Relaxed structures: SrO

Biaxial strain was applied to SrO in the (110) plane. Positive strain is tensile. The atoms and the rest of the lattice relaxed, so that the only stress is the imposed one.

SrO (Fm-3m), -2.4% biaxial strain in the (110) plane, relaxed in r2SCAN (VASP):
{"group": "Immm", "cell": {"a": 3.568, "b": 3.715, "c": 5.045}, "sites": [["O", "2c", 0, 0, 0.5], ["Sr", "2a", 0, 0, 0]]}

SrO (Fm-3m), -2.4% biaxial strain in the (110) plane, relaxed in PBEsol (VASP):
{"group": "Immm", "cell": {"a": 3.543, "b": 3.69, "c": 5.011}, "sites": [["O", "2c", 0, 0, 0.5], ["Sr", "2a", 0, 0, 0]]}

SrO (Fm-3m), -2.4% biaxial strain in the (110) plane, relaxed in WC (Quantum ESPRESSO):
{"group": "Immm", "cell": {"a": 3.537, "b": 3.685, "c": 5.002}, "sites": [["O", "2c", 0, 0, 0.5], ["Sr", "2a", 0, 0, 0]]}

SrO (Fm-3m), -2.4% biaxial strain in the (110) plane, relaxed in PBEsol+D3 (SIESTA):
{"group": "Immm", "cell": {"a": 3.523, "b": 3.667, "c": 4.982}, "sites": [["O", "2c", 0, 0, 0.5], ["Sr", "2a", 0, 0, 0]]}

SrO (Fm-3m), -1.2% biaxial strain in the (110) plane, relaxed in r2SCAN (VASP):
{"group": "Immm", "cell": {"a": 3.612, "b": 3.684, "c": 5.107}, "sites": [["O", "2c", 0, 0, 0.5], ["Sr", "2a", 0, 0, 0]]}

SrO (Fm-3m), -1.2% biaxial strain in the (110) plane, relaxed in PBEsol (VASP):
{"group": "Immm", "cell": {"a": 3.587, "b": 3.659, "c": 5.072}, "sites": [["O", "2c", 0, 0, 0.5], ["Sr", "2a", 0, 0, 0]]}

SrO (Fm-3m), -1.2% biaxial strain in the (110) plane, relaxed in WC (Quantum ESPRESSO):
{"group": "Immm", "cell": {"a": 3.581, "b": 3.653, "c": 5.064}, "sites": [["O", "2c", 0, 0, 0.5], ["Sr", "2a", 0, 0, 0]]}

SrO (Fm-3m), -1.2% biaxial strain in the (110) plane, relaxed in PBEsol+D3 (SIESTA):
{"group": "Immm", "cell": {"a": 3.566, "b": 3.637, "c": 5.044}, "sites": [["O", "2c", 0, 0, 0.5], ["Sr", "2a", 0, 0, 0]]}

SrO (Fm-3m), +1.2% biaxial strain in the (110) plane, relaxed in r2SCAN (VASP):
{"group": "Immm", "cell": {"a": 3.629, "b": 3.699, "c": 5.232}, "sites": [["O", "2c", 0, 0, 0.5], ["Sr", "2a", 0, 0, 0]]}

SrO (Fm-3m), +1.2% biaxial strain in the (110) plane, relaxed in PBEsol (VASP):
{"group": "Immm", "cell": {"a": 3.604, "b": 3.674, "c": 5.196}, "sites": [["O", "2c", 0, 0, 0.5], ["Sr", "2a", 0, 0, 0]]}

SrO (Fm-3m), +1.2% biaxial strain in the (110) plane, relaxed in WC (Quantum ESPRESSO):
{"group": "Immm", "cell": {"a": 3.597, "b": 3.668, "c": 5.187}, "sites": [["O", "2c", 0, 0, 0.5], ["Sr", "2a", 0, 0, 0]]}

SrO (Fm-3m), +1.2% biaxial strain in the (110) plane, relaxed in PBEsol+D3 (SIESTA):
{"group": "Immm", "cell": {"a": 3.584, "b": 3.653, "c": 5.166}, "sites": [["O", "2c", 0, 0, 0.5], ["Sr", "2a", 0, 0, 0]]}

SrO (Fm-3m), +2.4% biaxial strain in the (110) plane, relaxed in r2SCAN (VASP):
{"group": "Immm", "cell": {"a": 3.604, "b": 3.743, "c": 5.294}, "sites": [["O", "2c", 0, 0, 0.5], ["Sr", "2a", 0, 0, 0]]}

SrO (Fm-3m), +2.4% biaxial strain in the (110) plane, relaxed in PBEsol (VASP):
{"group": "Immm", "cell": {"a": 3.579, "b": 3.717, "c": 5.257}, "sites": [["O", "2c", 0, 0, 0.5], ["Sr", "2a", 0, 0, 0]]}

SrO (Fm-3m), +2.4% biaxial strain in the (110) plane, relaxed in WC (Quantum ESPRESSO):
{"group": "Immm", "cell": {"a": 3.572, "b": 3.711, "c": 5.248}, "sites": [["O", "2c", 0, 0, 0.5], ["Sr", "2a", 0, 0, 0]]}

SrO (Fm-3m), +2.4% biaxial strain in the (110) plane, relaxed in PBEsol+D3 (SIESTA):
{"group": "Immm", "cell": {"a": 3.56, "b": 3.696, "c": 5.227}, "sites": [["O", "2c", 0, 0, 0.5], ["Sr", "2a", 0, 0, 0]]}

SrO (Fm-3m), +2.4% biaxial strain in the (110) plane, other dimensions held, relaxed in r2SCAN (VASP):
{"group": "Immm", "cell": {"a": 3.655, "b": 3.743, "c": 5.294}, "sites": [["O", "2c", 0, 0, 0.5], ["Sr", "2a", 0, 0, 0]]}

SrO (Fm-3m), +2.4% biaxial strain in the (110) plane, other dimensions held, relaxed in PBEsol (VASP):
{"group": "Immm", "cell": {"a": 3.63, "b": 3.717, "c": 5.257}, "sites": [["O", "2c", 0, 0, 0.5], ["Sr", "2a", 0, 0, 0]]}

SrO (Fm-3m), +2.4% biaxial strain in the (110) plane, other dimensions held, relaxed in WC (Quantum ESPRESSO):
{"group": "Immm", "cell": {"a": 3.624, "b": 3.711, "c": 5.248}, "sites": [["O", "2c", 0, 0, 0.5], ["Sr", "2a", 0, 0, 0]]}

SrO (Fm-3m), +2.4% biaxial strain in the (110) plane, other dimensions held, relaxed in PBEsol+D3 (SIESTA):
{"group": "Immm", "cell": {"a": 3.61, "b": 3.696, "c": 5.227}, "sites": [["O", "2c", 0, 0, 0.5], ["Sr", "2a", 0, 0, 0]]}
